Magnetic moments of Ba2CoGe2O7 (P-421m)

The starting structure is Crystallography Open Database 2300614.

Method
VASP relaxed the atoms and the lattice in PBE+U, with PBE PAW potentials (O, Co, Ge_d, Ba_sv_GW), a 520 eV cutoff, Gaussian smearing of 0.05 eV, U = 3.32 eV on Co d and 3×3×4 k-points along the computed cell's own vectors. r2SCAN was run once at that geometry, with no U, from the same starting spins. The spins are collinear and spin–orbit coupling is left out, so no moment has an orbital part. An atom's moment is the part within a sphere round it, so the atoms' moments needn't add up to the cell's. In a test, such moments on V to Ni lay typically 0.2 to 0.4 μB from measured ordered moments. In a test, a search of spin orders like the one below ended with antiparallel spins for three in four known antiferromagnets, and with parallel ones for seven in eight ferromagnets.

Computing times, on virtual CPUs of a shared Intel Xeon server
Method | k-points | Work | Runs | Total CPU time
PBE+U (VASP) | 3×3×4 | 1 cell of 24 atoms, relaxed | 4 | 2.4 h
r2SCAN (VASP) | 3×3×4 | 1 cell of 24 atoms, fixed geometry | 1 | 86 min
A total includes any relaxation, mostly from another method's geometry, and further runs for band edges, spin states, other properties or references, whose cells and meshes can differ.

The PBE+U formation energy is against the pure elements, each relaxed by the same method but with no U on Co. It includes the fitted corrections of Wang et al. (2021) that the Materials Project uses: −0.687 eV for each O and −1.638 eV for each Co. In a test on known compounds, such values lay typically 0.05 eV per atom from measured enthalpies, and over 0.18 in one case of ten. It doesn't show whether the crystal is stable against other compounds.

Structure
The crystal is tetragonal (P-421m). Its 24-atom cell in JSON:
{"lattice_angstrom": [[8.4623, 0.0, 0.0], [0.0, 8.4623, 0.0], [0.0, 0.0, 5.62]], "species": ["O", "O", "O", "O", "O", "O", "O", "O", "O", "O", "O", "O", "O", "O", "Co", "Co", "Ge", "Ge", "Ge", "Ge", "Ba", "Ba", "Ba", "Ba"], "fractional": [[0.0, 0.5, 0.164], [0.5, 0.0, 0.836], [0.1382, 0.3618, 0.7291], [0.3618, 0.8618, 0.2709], [0.8618, 0.6382, 0.7291], [0.6382, 0.1382, 0.2709], [0.0802, 0.1828, 0.1885], [0.1828, 0.9198, 0.8115], [0.9198, 0.8172, 0.1885], [0.8172, 0.0802, 0.8115], [0.5802, 0.3172, 0.8115], [0.6828, 0.5802, 0.1885], [0.4198, 0.6828, 0.8115], [0.3172, 0.4198, 0.1885], [0.0, 0.0, 0.0], [0.5, 0.5, 0.0], [0.1411, 0.3589, 0.0396], [0.3589, 0.8589, 0.9604], [0.8589, 0.6411, 0.0396], [0.6411, 0.1411, 0.9604], [0.3341, 0.1659, 0.4915], [0.1659, 0.6659, 0.5085], [0.6659, 0.8341, 0.4915], [0.8341, 0.3341, 0.5085]]}

Spin moments in μB, in the same order of atoms:
PBE+U: 0.00 0.00 0.00 0.00 0.00 0.00 0.04 0.04 0.04 0.04 −0.04 −0.04 −0.04 −0.04 2.70 −2.70 0.00 0.00 0.00 0.00 0.00 0.00 0.00 0.00
r2SCAN: 0.00 0.00 0.00 0.00 0.00 0.00 0.05 0.05 0.05 0.05 −0.05 −0.05 −0.05 −0.05 2.65 −2.65 0.00 0.00 0.00 0.00 0.00 0.00 0.00 0.00

Results
Net spin moment of the 24-atom cell: PBE+U gives 0.00 μB, r2SCAN gives 0.00 μB
Formation energy: PBE+U gives −2.515 eV/atom
Volume: PBE+U gives 16.77 Å³ per atom

In PBE+U the state given has antiparallel spins that cancel, and a gap at the computed k-points. Its spins started with sizes of 4 μB on Co. The crystal was first relaxed from a start with parallel spins, and one other pattern of signs was then tried at that geometry. That lay 4 meV per atom of Co below the first state, so it was relaxed in its turn and is the one given. The first had parallel spins, with a net moment of 6.00 μB for this cell. So small a difference leaves the true order open. The relaxation kept the symmetry of the atoms and their starting spins. Any distortions of under 0.02 Å were then averaged out.

Experiment
The measured lattice constant a is 8.392 Å at 300 K (Sazonov et al., 2016; the middle of 3 reports), while PBE+U gives 8.462 Å. The measured lattice constant c is 5.56 Å at 300 K (Sazonov et al., 2015; the middle of 3 reports), while PBE+U gives 5.620 Å. The measured ordered moment of Co is 2.7 μB at 4 K (Hutanu et al., 2014; it includes the orbital moment), while PBE+U gives 2.70 μB. The measured magnetic order is antiferromagnetic at 4 K (Zheludev et al., 2003). The measured saturation moment per atom along c is 0.2583 μB at 0 K (Kim et al., 2014; it includes the orbital moment). The measured saturation moment per atom in the basal plane is 0.275 μB at 4 K (Hutanu et al., 2014; it includes the orbital moment).